Relaxed structures: CdHgCl4

In a sheet of CdHgCl4, every Cl atom was replaced by Br or I. Each began in the structure of CdHgCl4, and the atoms and the in-plane lattice relaxed within its symmetry.

A sheet of CdHgCl4, unstable to distortion according to a learned potential, relaxed in PBE (VASP):
6
Lattice="6.8415 0 0 0 3.9377 0 0 0 15.9272" pbc="T T F"
Cl 2.248 0 6.504
Cl 5.742 1.969 6.515
Cd 0 0 7.964
Hg 3.421 1.969 7.964
Cl 4.594 0 9.424
Cl 1.099 1.969 9.412

A sheet of CdHgCl4, unstable to distortion according to a learned potential, relaxed in LDA (CP2K):
6
Lattice="6.6171 0 0 0 3.8171 0 0 0 15.9272" pbc="T T F"
Cl 2.18 0 6.514
Cl 5.545 1.909 6.522
Cd 0 0 7.964
Hg 3.309 1.909 7.964
Cl 4.437 0 9.413
Cl 1.072 1.909 9.405

A sheet of CdHgBr4, relaxed in LDA (CP2K):
6
Lattice="6.8529 0 0 0 3.9574 0 0 0 16.1191" pbc="T T F"
Br 2.259 0 6.481
Br 5.738 1.979 6.488
Cd 0 0 8.06
Hg 3.426 1.979 8.06
Br 4.594 0 9.639
Br 1.115 1.979 9.631

A sheet of CdHgI4, unstable to distortion according to a learned potential, relaxed in PBE (VASP):
6
Lattice="7.5616 0 0 0 4.3442 0 0 0 16.3836" pbc="T T F"
I 2.507 0 6.46
I 6.345 2.172 6.459
Cd 0 0 8.192
Hg 3.781 2.172 8.192
I 5.055 0 9.923
I 1.217 2.172 9.925

A sheet of CdHgI4, unstable to distortion according to a learned potential, relaxed in LDA (CP2K):
6
Lattice="7.2859 0 0 0 4.2047 0 0 0 16.3836" pbc="T T F"
I 2.409 0 6.473
I 6.096 2.102 6.474
Cd 0 0 8.192
Hg 3.643 2.102 8.192
I 4.877 0 9.911
I 1.19 2.102 9.91

A sheet of CdHgBr4, held on the lattice of CdHgCl4, relaxed in PBE (VASP):
6
Lattice="6.8418 0 0 0 3.9376 0 0 0 15.9272" pbc="T T F"
Br 2.25 0 6.292
Br 5.734 1.969 6.312
Cd 0 0 7.964
Hg 3.421 1.969 7.964
Br 4.592 0 9.635
Br 1.108 1.969 9.615

A sheet of CdHgBr4, held on the lattice of CdHgCl4, relaxed in LDA (CP2K):
6
Lattice="6.6168 0 0 0 3.8173 0 0 0 15.9272" pbc="T T F"
Br 2.182 0 6.308
Br 5.541 1.909 6.322
Cd 0 0 7.964
Hg 3.308 1.909 7.964
Br 4.435 0 9.62
Br 1.076 1.909 9.605
